Trigonal Ge2BiSb3Te8 from first principles

The starting structure is that of GeSb2Te4 (R3m), with 1/4 of the Sb replaced by Bi in one ordered arrangement.

Method
VASP relaxed the cell in rev-vdW-DF2, with PBE PAW potentials (Ge_d, Sb, Te, Bi_d), a 500 eV cutoff, Gaussian smearing of 0.02 eV.

Computing times, on virtual CPUs of a shared server
Method | k-points | One run
rev-vdW-DF2 (VASP) | 6×6×6 | 4.3 min on 16 CPUs
One run is the wall time to compute the 14-atom cell from scratch, at fixed geometry with those k-points, plus any analysis of its bands, orbitals and charges, which differs between methods.

Structure
The crystal is trigonal (R3m). Its primitive cell in extended XYZ format, in Å:
14
Lattice="2.1502 -3.7243 0 2.1502 3.7243 0 -2.1502 -1.2414 27.555" pbc="T T T"
Ge 2.15 -1.241 4.062
Ge 0 0 17.747
Sb 2.15 -1.241 9.899
Sb 0 -2.483 13.892
Sb 0 0 23.576
Te 0 -2.483 19.16
Te 2.15 -1.241 21.869
Te 0 -2.483 25.614
Te 2.15 -1.241 15.636
Te 0 0 5.475
Te 2.15 1.241 8.187
Te 0 0 11.938
Te 2.15 1.241 1.943
Bi 0 0 0.112

Ge has 6 Te at 2.86 to 3.26 Å; Bi has 6 Te at 3.08 to 3.22 Å; Sb has 6 Te at 3.01 to 3.21 Å.

Properties
Method | Formation energy (eV/atom) | Volume per atom (Å³)
rev-vdW-DF2 | −0.128 | 31.52